Computed properties of TlIn2P3 (I-4m2)

The starting structure is that of InP (F-43m), with 1/3 of the In replaced by Tl in one ordered arrangement.

Structure relaxed by PBE in the program VASP. Also run on that structure: the hybrid HSE03 (VASP). Relaxed separately: the machine-learned potential PET-OMat-S and r2SCAN+D3(BJ) (GPAW).

Computing times, on virtual CPUs of a shared server
Method | k-points | One run
PBE (VASP) | 6×6×6 | not given
r2SCAN+D3(BJ) (GPAW) | 6×6×6 | 8.6 min on 8 CPUs
HSE03 (VASP) | 4×4×4 | not given
PET-OMat-S | n/a | under 1 s on 1 CPU
One run is the wall time to compute the 6-atom cell from scratch, at fixed geometry with those k-points, plus any analysis of its bands, orbitals and charges, which differs between methods.

Spin-orbit coupling is left out of the properties listed below, though the crystal holds Tl. The formation energy's elemental references include orthorhombic P.

Band gap (eV): PBE gives 0.00, HSE03 gives 0.37, r2SCAN+D3(BJ) gives 0.44
Formation energy (eV/atom): PBE gives −0.082, PET-OMat-S gives −0.083
Volume per atom (Å³): PBE gives 27.15, PET-OMat-S gives 27.13, r2SCAN+D3(BJ) gives 25.91
Bulk modulus (GPa): PBE gives 54, PET-OMat-S gives 54
Highest TO phonon at Γ (cm⁻¹): PBE gives 301, PET-OMat-S gives 302

It has no band gap in PBE.

At 0 K, PBE finds no imaginary vibration at the zone centre.

The crystal is tetragonal (I-4m2). Its primitive cell in extended XYZ format, in Å:
6
Lattice="0 -4.2528 0 -4.2528 0 0 2.1264 -2.1264 -9.0053" pbc="T T T"
P -2.126 -4.253 -1.557
P 0 -2.126 -4.503
P -2.126 -4.253 -7.448
In 0 -4.253 -5.98
In -2.126 -2.126 -3.025
Tl 0 0 0

Tl has 4 P at 2.64 Å; In has 4 P at 2.58 to 2.59 Å.